Relaxed structures: Mg3GaAlO6

A uniaxial stress strained Mg3GaAlO6 along [0001]. Positive strain is tensile. Indices refer to the conventional cell of the ordered crystal (R3m). The atoms and the rest of the lattice relaxed, so that the only stress is the imposed one.

Mg3GaAlO6 (R3m), relaxed in r2SCAN+rVV10:
{"group": "R3m", "cell": {"a": 3.172, "c": 40.617}, "sites": [["Al", "3a", 0, 0, 0.0015], ["Ga", "3a", 0, 0, 0.136], ["Mg", "3a", 0, 0, 0.2642], ["Mg", "3a", 0, 0, 0.7389], ["Mg", "3a", 0, 0, 0.8664], ["O", "3a", 0, 0, 0.0874], ["O", "3a", 0, 0, 0.1848], ["O", "3a", 0, 0, 0.3127], ["O", "3a", 0, 0, 0.6905], ["O", "3a", 0, 0, 0.8028], ["O", "3a", 0, 0, 0.9147]]}

Mg3GaAlO6 (R3m), +0.5% uniaxial strain along [0001], relaxed in r2SCAN:
{"group": "R3m", "cell": {"a": 3.174, "c": 40.909}, "sites": [["Al", "3a", 0, 0, 0.9984], ["Ga", "3a", 0, 0, 0.864], ["Mg", "3a", 0, 0, 0.1335], ["Mg", "3a", 0, 0, 0.2612], ["Mg", "3a", 0, 0, 0.7357], ["O", "3a", 0, 0, 0.0853], ["O", "3a", 0, 0, 0.1972], ["O", "3a", 0, 0, 0.3095], ["O", "3a", 0, 0, 0.6873], ["O", "3a", 0, 0, 0.8153], ["O", "3a", 0, 0, 0.9125]]}

Mg3GaAlO6 (R3m), +0.5% uniaxial strain along [0001], relaxed in PBE:
{"group": "R3m", "cell": {"a": 3.213, "c": 41.341}, "sites": [["Al", "3a", 0, 0, 0.0015], ["Ga", "3a", 0, 0, 0.136], ["Mg", "3a", 0, 0, 0.2643], ["Mg", "3a", 0, 0, 0.7388], ["Mg", "3a", 0, 0, 0.8665], ["O", "3a", 0, 0, 0.0873], ["O", "3a", 0, 0, 0.1848], ["O", "3a", 0, 0, 0.3127], ["O", "3a", 0, 0, 0.6905], ["O", "3a", 0, 0, 0.8028], ["O", "3a", 0, 0, 0.9148]]}

Mg3GaAlO6 (R3m), +0.5% uniaxial strain along [0001], relaxed in r2SCAN+rVV10:
{"group": "R3m", "cell": {"a": 3.169, "c": 40.811}, "sites": [["Al", "3a", 0, 0, 0.9984], ["Ga", "3a", 0, 0, 0.864], ["Mg", "3a", 0, 0, 0.1335], ["Mg", "3a", 0, 0, 0.2612], ["Mg", "3a", 0, 0, 0.7357], ["O", "3a", 0, 0, 0.0853], ["O", "3a", 0, 0, 0.1972], ["O", "3a", 0, 0, 0.3095], ["O", "3a", 0, 0, 0.6873], ["O", "3a", 0, 0, 0.8153], ["O", "3a", 0, 0, 0.9126]]}

Mg3GaAlO6 (R3m), +1% uniaxial strain along [0001], relaxed in r2SCAN:
{"group": "R3m", "cell": {"a": 3.171, "c": 41.112}, "sites": [["Al", "3a", 0, 0, 0.0016], ["Ga", "3a", 0, 0, 0.136], ["Mg", "3a", 0, 0, 0.2644], ["Mg", "3a", 0, 0, 0.7388], ["Mg", "3a", 0, 0, 0.8666], ["O", "3a", 0, 0, 0.0875], ["O", "3a", 0, 0, 0.1846], ["O", "3a", 0, 0, 0.3127], ["O", "3a", 0, 0, 0.6905], ["O", "3a", 0, 0, 0.8027], ["O", "3a", 0, 0, 0.9147]]}

Mg3GaAlO6 (R3m), +1% uniaxial strain along [0001], relaxed in PBE:
{"group": "R3m", "cell": {"a": 3.209, "c": 41.547}, "sites": [["Al", "3a", 0, 0, 0.0015], ["Ga", "3a", 0, 0, 0.136], ["Mg", "3a", 0, 0, 0.2644], ["Mg", "3a", 0, 0, 0.7387], ["Mg", "3a", 0, 0, 0.8666], ["O", "3a", 0, 0, 0.0873], ["O", "3a", 0, 0, 0.1847], ["O", "3a", 0, 0, 0.3127], ["O", "3a", 0, 0, 0.6905], ["O", "3a", 0, 0, 0.8027], ["O", "3a", 0, 0, 0.9147]]}

Mg3GaAlO6 (R3m), +1% uniaxial strain along [0001], relaxed in r2SCAN+rVV10:
{"group": "R3m", "cell": {"a": 3.165, "c": 41.014}, "sites": [["Al", "3a", 0, 0, 0.9984], ["Ga", "3a", 0, 0, 0.864], ["Mg", "3a", 0, 0, 0.1334], ["Mg", "3a", 0, 0, 0.2612], ["Mg", "3a", 0, 0, 0.7356], ["O", "3a", 0, 0, 0.0853], ["O", "3a", 0, 0, 0.1973], ["O", "3a", 0, 0, 0.3095], ["O", "3a", 0, 0, 0.6873], ["O", "3a", 0, 0, 0.8154], ["O", "3a", 0, 0, 0.9125]]}

Mg3GaAlO6 (R3m), +1.5% uniaxial strain along [0001], relaxed in r2SCAN:
{"group": "R3m", "cell": {"a": 3.167, "c": 41.316}, "sites": [["Al", "3a", 0, 0, 0.0016], ["Ga", "3a", 0, 0, 0.136], ["Mg", "3a", 0, 0, 0.2645], ["Mg", "3a", 0, 0, 0.7387], ["Mg", "3a", 0, 0, 0.8666], ["O", "3a", 0, 0, 0.0875], ["O", "3a", 0, 0, 0.1845], ["O", "3a", 0, 0, 0.3127], ["O", "3a", 0, 0, 0.6905], ["O", "3a", 0, 0, 0.8027], ["O", "3a", 0, 0, 0.9147]]}

Mg3GaAlO6 (R3m), +1.5% uniaxial strain along [0001], relaxed in PBE:
{"group": "R3m", "cell": {"a": 3.205, "c": 41.753}, "sites": [["Al", "3a", 0, 0, 0.9984], ["Ga", "3a", 0, 0, 0.864], ["Mg", "3a", 0, 0, 0.1333], ["Mg", "3a", 0, 0, 0.2614], ["Mg", "3a", 0, 0, 0.7355], ["O", "3a", 0, 0, 0.0853], ["O", "3a", 0, 0, 0.1973], ["O", "3a", 0, 0, 0.3095], ["O", "3a", 0, 0, 0.6873], ["O", "3a", 0, 0, 0.8153], ["O", "3a", 0, 0, 0.9126]]}

Mg3GaAlO6 (R3m), +1.5% uniaxial strain along [0001], relaxed in r2SCAN+rVV10:
{"group": "R3m", "cell": {"a": 3.161, "c": 41.217}, "sites": [["Al", "3a", 0, 0, 0.0016], ["Ga", "3a", 0, 0, 0.136], ["Mg", "3a", 0, 0, 0.2645], ["Mg", "3a", 0, 0, 0.7387], ["Mg", "3a", 0, 0, 0.8666], ["O", "3a", 0, 0, 0.0875], ["O", "3a", 0, 0, 0.1845], ["O", "3a", 0, 0, 0.3127], ["O", "3a", 0, 0, 0.6905], ["O", "3a", 0, 0, 0.8027], ["O", "3a", 0, 0, 0.9147]]}

Mg3GaAlO6 (R3m), +1.5% uniaxial strain along [0001], other dimensions held, relaxed in r2SCAN:
{"group": "R3m", "cell": {"a": 3.178, "c": 41.316}, "sites": [["Al", "3a", 0, 0, 0.0016], ["Ga", "3a", 0, 0, 0.136], ["Mg", "3a", 0, 0, 0.2645], ["Mg", "3a", 0, 0, 0.7388], ["Mg", "3a", 0, 0, 0.8665], ["O", "3a", 0, 0, 0.0875], ["O", "3a", 0, 0, 0.1845], ["O", "3a", 0, 0, 0.3127], ["O", "3a", 0, 0, 0.6905], ["O", "3a", 0, 0, 0.8027], ["O", "3a", 0, 0, 0.9146]]}

Mg3GaAlO6 (R3m), +1.5% uniaxial strain along [0001], other dimensions held, relaxed in PBE:
{"group": "R3m", "cell": {"a": 3.217, "c": 41.753}, "sites": [["Al", "3a", 0, 0, 0.9984], ["Ga", "3a", 0, 0, 0.864], ["Mg", "3a", 0, 0, 0.1334], ["Mg", "3a", 0, 0, 0.2613], ["Mg", "3a", 0, 0, 0.7355], ["O", "3a", 0, 0, 0.0853], ["O", "3a", 0, 0, 0.1973], ["O", "3a", 0, 0, 0.3095], ["O", "3a", 0, 0, 0.6873], ["O", "3a", 0, 0, 0.8153], ["O", "3a", 0, 0, 0.9126]]}

Mg3GaAlO6 (R3m), +1.5% uniaxial strain along [0001], other dimensions held, relaxed in r2SCAN+rVV10:
{"group": "R3m", "cell": {"a": 3.172, "c": 41.217}, "sites": [["Al", "3a", 0, 0, 0.0016], ["Ga", "3a", 0, 0, 0.136], ["Mg", "3a", 0, 0, 0.2645], ["Mg", "3a", 0, 0, 0.7388], ["Mg", "3a", 0, 0, 0.8666], ["O", "3a", 0, 0, 0.0875], ["O", "3a", 0, 0, 0.1845], ["O", "3a", 0, 0, 0.3127], ["O", "3a", 0, 0, 0.6905], ["O", "3a", 0, 0, 0.8027], ["O", "3a", 0, 0, 0.9146]]}
